Relaxed structures: Ti6CN3

Films of Ti6CN3 were cut with (001) or (100) faces. Each has the bulk's composition, and bare surfaces. Indices refer to the conventional cell of the ordered crystal (P21/m). The in-plane lattice was held at the bulk's, and all atoms relaxed.

Ti6CN3 (P21/m), relaxed in PBEsol:
{"group": "P2_1/m", "cell": {"a": 8.798, "b": 2.962, "c": 9.232, "beta": 115.26}, "sites": [["C", "2e", 0.2063, 0.25, 0.5689], ["N", "2e", 0.0177, 0.75, 0.7704], ["N", "2e", 0.3448, 0.25, 0.932], ["N", "2e", 0.4139, 0.75, 0.3396], ["Ti", "2e", 0.0472, 0.75, 0.4051], ["Ti", "2e", 0.1065, 0.25, 0.9318], ["Ti", "2e", 0.2355, 0.25, 0.267], ["Ti", "2e", 0.2461, 0.75, 0.7583], ["Ti", "2e", 0.4084, 0.75, 0.5708], ["Ti", "2e", 0.4342, 0.75, 0.1077]]}

The (001) surface of Ti6CN3 (P21/m), 8.3 Å film, relaxed in r2SCAN:
20
Lattice="8.8588 0 0 0 2.9789 0 0 0 20.2141" pbc="T T F"
Ti 7.372 2.234 6.447
N 5.435 2.234 6.603
Ti 3.469 2.234 7.073
N 7.773 0.745 7.715
Ti 5.673 0.745 7.982
Ti 0.951 0.745 8.18
N 2.323 2.234 8.733
Ti 7.648 2.234 9.264
Ti 3.522 0.745 9.594
C 5.253 2.234 9.633
C 8.498 0.745 10.581
Ti 1.37 2.234 10.62
Ti 6.103 0.745 10.95
N 2.569 0.745 11.481
Ti 3.941 2.234 12.034
Ti 8.078 2.234 12.232
N 5.978 2.234 12.499
Ti 1.423 0.745 13.141
N 8.316 0.745 13.611
Ti 6.379 0.745 13.767

The (001) surface of Ti6CN3 (P21/m), 8.3 Å film, relaxed in PBEsol:
20
Lattice="8.7982 0 0 0 2.9621 0 0 0 20.2141" pbc="T T F"
Ti 7.331 2.222 6.478
N 5.393 2.222 6.618
Ti 3.444 2.222 7.089
N 7.717 0.741 7.745
Ti 5.634 0.741 7.991
Ti 0.941 0.741 8.201
N 2.293 2.222 8.741
Ti 7.593 2.222 9.271
Ti 3.492 0.741 9.591
C 5.206 2.222 9.637
C 8.451 0.741 10.577
Ti 1.366 2.222 10.623
Ti 6.064 0.741 10.943
N 2.566 0.741 11.473
Ti 3.918 2.222 12.013
Ti 8.023 2.222 12.223
N 5.94 2.222 12.469
Ti 1.415 0.741 13.125
N 8.264 0.741 13.596
Ti 6.325 0.741 13.736

The (100) surface of Ti6CN3 (P21/m), 8.0 Å film, relaxed in r2SCAN:
20
Lattice="2.9789 0 0 0 9.3668 0 0 0 19.9093" pbc="T T F"
Ti 0.745 2.141 6.425
N 0.745 4.065 6.64
Ti 0.745 6.003 7.147
N 2.234 7.403 7.392
C 2.234 1.385 7.615
Ti 0.745 8.757 7.912
Ti 2.234 3.773 7.998
Ti 0.745 1.85 9.24
Ti 2.234 6.756 9.443
N 0.745 8.05 9.909
N 2.234 3.067 10.001
Ti 0.745 4.36 10.466
Ti 2.234 9.267 10.669
Ti 0.745 7.344 11.911
Ti 2.234 2.36 11.997
C 0.745 0.365 12.294
N 0.745 3.714 12.518
Ti 2.234 5.114 12.762
N 2.234 7.052 13.269
Ti 2.234 8.976 13.485

The (100) surface of Ti6CN3 (P21/m), 8.0 Å film, relaxed in PBEsol:
20
Lattice="2.9621 0 0 0 9.2322 0 0 0 19.9093" pbc="T T F"
Ti 0.741 2.067 6.457
N 0.741 3.973 6.656
Ti 0.741 5.904 7.137
N 2.222 7.282 7.382
C 2.222 1.334 7.682
Ti 0.741 8.621 7.916
Ti 2.222 3.692 8.016
Ti 0.741 1.817 9.271
Ti 2.222 6.65 9.423
N 0.741 7.927 9.894
N 2.222 3.03 10.015
Ti 0.741 4.307 10.486
Ti 2.222 9.14 10.638
Ti 0.741 7.265 11.893
Ti 2.222 2.336 11.993
C 0.741 0.391 12.227
N 0.741 3.675 12.527
Ti 2.222 5.053 12.772
N 2.222 6.984 13.253
Ti 2.222 8.89 13.453
